Relaxed structures: CaLi

In CaLi, every Li atom was replaced by Mg, Ag, In or Hg. Each began in the structure of CaLi, and the atoms and the lattice relaxed within its symmetry.

CaLi (Pm-3m), relaxed in rSCAN (GPAW):
{"group": "Pm-3m", "cell": {"a": 4.011}, "sites": [["Ca", "1a", 0, 0, 0], ["Li", "1b", 0.5, 0.5, 0.5]]}

CaLi (Pm-3m), relaxed in HSE12s+SOC (our DFT code):
{"group": "Pm-3m", "cell": {"a": 4.031}, "sites": [["Ca", "1a", 0, 0, 0], ["Li", "1b", 0.5, 0.5, 0.5]]}

CaMg (Pm-3m), relaxed in rSCAN (GPAW):
{"group": "Pm-3m", "cell": {"a": 3.979}, "sites": [["Ca", "1a", 0, 0, 0], ["Mg", "1b", 0.5, 0.5, 0.5]]}

CaMg (Pm-3m), relaxed in HSE12s+SOC (our DFT code):
{"group": "Pm-3m", "cell": {"a": 4.001}, "sites": [["Ca", "1a", 0, 0, 0], ["Mg", "1b", 0.5, 0.5, 0.5]]}

CaAg (Pm-3m), relaxed in r2SCAN (our DFT code):
{"group": "Pm-3m", "cell": {"a": 3.686}, "sites": [["Ag", "1b", 0.5, 0.5, 0.5], ["Ca", "1a", 0, 0, 0]]}

CaAg (Pm-3m), relaxed in PBEsol (VASP):
{"group": "Pm-3m", "cell": {"a": 3.644}, "sites": [["Ag", "1b", 0.5, 0.5, 0.5], ["Ca", "1a", 0, 0, 0]]}

CaAg (Pm-3m), relaxed in LDA (our DFT code):
{"group": "Pm-3m", "cell": {"a": 3.572}, "sites": [["Ag", "1b", 0.5, 0.5, 0.5], ["Ca", "1a", 0, 0, 0]]}

CaAg (Pm-3m), relaxed in rSCAN (GPAW):
{"group": "Pm-3m", "cell": {"a": 3.693}, "sites": [["Ag", "1b", 0.5, 0.5, 0.5], ["Ca", "1a", 0, 0, 0]]}

CaAg (Pm-3m), relaxed in HSE06 (our DFT code):
{"group": "Pm-3m", "cell": {"a": 3.756}, "sites": [["Ag", "1b", 0.5, 0.5, 0.5], ["Ca", "1a", 0, 0, 0]]}

CaAg (Pm-3m), relaxed in HSE12s+SOC (our DFT code):
{"group": "Pm-3m", "cell": {"a": 3.771}, "sites": [["Ag", "1b", 0.5, 0.5, 0.5], ["Ca", "1a", 0, 0, 0]]}

CaIn (Pm-3m), unstable to distortion according to a learned potential, relaxed in r2SCAN (our DFT code):
{"group": "Pm-3m", "cell": {"a": 3.842}, "sites": [["Ca", "1a", 0, 0, 0], ["In", "1b", 0.5, 0.5, 0.5]]}

CaIn (Pm-3m), unstable to distortion according to a learned potential, relaxed in LDA (our DFT code):
{"group": "Pm-3m", "cell": {"a": 3.735}, "sites": [["Ca", "1a", 0, 0, 0], ["In", "1b", 0.5, 0.5, 0.5]]}

CaIn (Pm-3m), unstable to distortion according to a learned potential, relaxed in rSCAN (GPAW):
{"group": "Pm-3m", "cell": {"a": 3.845}, "sites": [["Ca", "1a", 0, 0, 0], ["In", "1b", 0.5, 0.5, 0.5]]}

CaIn (Pm-3m), unstable to distortion according to a learned potential, relaxed in HSE06 (our DFT code):
{"group": "Pm-3m", "cell": {"a": 3.859}, "sites": [["Ca", "1a", 0, 0, 0], ["In", "1b", 0.5, 0.5, 0.5]]}

CaIn (Pm-3m), unstable to distortion according to a learned potential, relaxed in HSE12s+SOC (our DFT code):
{"group": "Pm-3m", "cell": {"a": 3.868}, "sites": [["Ca", "1a", 0, 0, 0], ["In", "1b", 0.5, 0.5, 0.5]]}

CaHg (Pm-3m), relaxed in r2SCAN (our DFT code):
{"group": "Pm-3m", "cell": {"a": 3.754}, "sites": [["Ca", "1a", 0, 0, 0], ["Hg", "1b", 0.5, 0.5, 0.5]]}

CaHg (Pm-3m), relaxed in LDA (our DFT code):
{"group": "Pm-3m", "cell": {"a": 3.656}, "sites": [["Ca", "1a", 0, 0, 0], ["Hg", "1b", 0.5, 0.5, 0.5]]}

CaHg (Pm-3m), relaxed in rSCAN (GPAW):
{"group": "Pm-3m", "cell": {"a": 3.777}, "sites": [["Ca", "1a", 0, 0, 0], ["Hg", "1b", 0.5, 0.5, 0.5]]}

CaHg (Pm-3m), relaxed in HSE06 (our DFT code):
{"group": "Pm-3m", "cell": {"a": 3.787}, "sites": [["Ca", "1a", 0, 0, 0], ["Hg", "1b", 0.5, 0.5, 0.5]]}

CaHg (Pm-3m), relaxed in HSE12s+SOC (our DFT code):
{"group": "Pm-3m", "cell": {"a": 3.791}, "sites": [["Ca", "1a", 0, 0, 0], ["Hg", "1b", 0.5, 0.5, 0.5]]}

CaIn (Pm-3m), held on the lattice of CaLi, relaxed in r2SCAN (our DFT code):
{"group": "Pm-3m", "cell": {"a": 4.005}, "sites": [["Ca", "1a", 0, 0, 0], ["In", "1b", 0.5, 0.5, 0.5]]}

CaIn (Pm-3m), held on the lattice of CaLi, relaxed in PBEsol (VASP):
{"group": "Pm-3m", "cell": {"a": 3.938}, "sites": [["Ca", "1a", 0, 0, 0], ["In", "1b", 0.5, 0.5, 0.5]]}

CaIn (Pm-3m), held on the lattice of CaLi, relaxed in LDA (our DFT code):
{"group": "Pm-3m", "cell": {"a": 3.862}, "sites": [["Ca", "1a", 0, 0, 0], ["In", "1b", 0.5, 0.5, 0.5]]}

CaIn (Pm-3m), held on the lattice of CaLi, relaxed in rSCAN (GPAW):
{"group": "Pm-3m", "cell": {"a": 4.011}, "sites": [["Ca", "1a", 0, 0, 0], ["In", "1b", 0.5, 0.5, 0.5]]}

CaIn (Pm-3m), held on the lattice of CaLi, relaxed in HSE06 (our DFT code):
{"group": "Pm-3m", "cell": {"a": 4.018}, "sites": [["Ca", "1a", 0, 0, 0], ["In", "1b", 0.5, 0.5, 0.5]]}

CaIn (Pm-3m), held on the lattice of CaLi, relaxed in HSE12s+SOC (our DFT code):
{"group": "Pm-3m", "cell": {"a": 4.031}, "sites": [["Ca", "1a", 0, 0, 0], ["In", "1b", 0.5, 0.5, 0.5]]}
